V2Sn2S7Se (P3m1)

The starting structure is that of SnS2 (P-3m1), with 1/8 of the S replaced by Se and 1/2 of the Sn replaced by V in one ordered arrangement.

We optimised the atoms and lattice with plane-wave PBE+D3(BJ) in our DFT code, keeping the symmetry. For comparison we relaxed it with the machine-learned potential PET-OMat-S+D3(BJ).

Computing times, on virtual CPUs of a shared Intel Xeon (Granite Rapids) server
Method | k-points | One run
PBE+D3(BJ) (our DFT code) | 9×9×1 | 2.4 min on 2 CPUs
r2SCAN+D3(BJ)-ATM (our DFT code) | 9×9×1 | 3.8 min on 1 CPU
PET-OMat-S+D3(BJ) | n/a | under 1 s on 1 CPU
One run is the wall time to compute the 12-atom cell from scratch, at fixed geometry with those k-points, plus any analysis of its bands, orbitals and charges, which differs between methods.

A machine-learned potential finds that this structure, once disturbed, distorts and gains at least 7 meV per atom. The formation energy's elemental references include the S8 molecule. Bulk V2Sn2S7Se was computed with parallel spins. At its relaxed geometry under PBE+D3(BJ), the lower of two antiparallel starts ends within 15 meV per magnetic atom, so the true order is left open.

Trigonal, P3m1 (No. 156), with a = 3.496 Å, c = 22.619 Å
S 1c (2/3, 1/3, 0.0534), 1a (0, 0, 0.1749), 1c (2/3, 1/3, 0.3110), 1a (0, 0, 0.4404), 1c (2/3, 1/3, 0.5765), 1a (0, 0, 0.6969), 1c (2/3, 1/3, 0.8135)
V 1b (1/3, 2/3, 0.9980), 1b (1/3, 2/3, 0.7547)
Se 1a (0, 0, 0.9293)
Sn 1b (1/3, 2/3, 0.2430), 1b (1/3, 2/3, 0.5085)

At 0 K, PET-OMat-S+D3(BJ) finds it unstable, with imaginary vibration in a supercell of 48 atoms (down to 148i cm⁻¹).

Property | Method and value
Formation energy (eV/atom) | PBE+D3(BJ) gives −0.646, PET-OMat-S+D3(BJ) gives −0.639
Spin moment per atom (μB) | PBE+D3(BJ) gives 0.17
Volume per atom (Å³) | PBE+D3(BJ) gives 19.95, PET-OMat-S+D3(BJ) gives 20.10
Bulk modulus (GPa) | PET-OMat-S+D3(BJ) gives 38

It has no band gap in PBE+D3(BJ). Local-orbital LDA in the program CP2K has no result, as it didn't converge within the allowed steps.